Orthorhombic CsLaSi4 from first principles

The starting structure is that of BaSi2 (P4_332), with Ba replaced by equal parts of Cs and La in one ordered arrangement.

We optimised the atoms and lattice with plane-wave PBEsol in VASP, keeping the symmetry. We then ran r2SCAN (VASP) on the result. For comparison we relaxed it with the machine-learned potential PET-MAD-S 1.6.

Computing times, on virtual CPUs of a shared server
Method | k-points | One run
PBEsol (VASP) | 5×5×5 | 2.1 min on 2 CPUs
r2SCAN (VASP) | 5×5×5 | 9 min on 2 CPUs
PET-MAD-S 1.6 | n/a | under 1 s on 1 CPU
One run is the wall time to compute the 12-atom cell from scratch, at fixed geometry with those k-points, plus any analysis of its bands, orbitals and charges, which differs between methods.

The density of states is a broadened average over interpolated bands, and can be 20% or more from the value at the Fermi level itself.

Property | Method and value
Formation energy (eV/atom) | PBEsol gives −0.168, PET-MAD-S 1.6 gives −0.164
Bulk modulus (GPa) | PET-MAD-S 1.6 gives 55
Density of states within 0.4 eV of E_F (states/eV per atom) | PBEsol gives 0.33, r2SCAN gives 0.23

At 0 K, PET-MAD-S 1.6 finds no imaginary vibration at the zone centre.

data_CsLaSi4
_symmetry_space_group_name_H-M 'C2221'
_symmetry_Int_Tables_number 20
_cell_length_a 9.245
_cell_length_b 9.623
_cell_length_c 6.431
_cell_angle_alpha 90
_cell_angle_beta 90
_cell_angle_gamma 90
loop_
_atom_site_label
_atom_site_fract_x
_atom_site_fract_y
_atom_site_fract_z
Si1 0.1285 0.2744 0.2239
Si2 0.1901 0.8812 0.048
Cs1 0 0.6107 0.25
La1 0.8607 0 0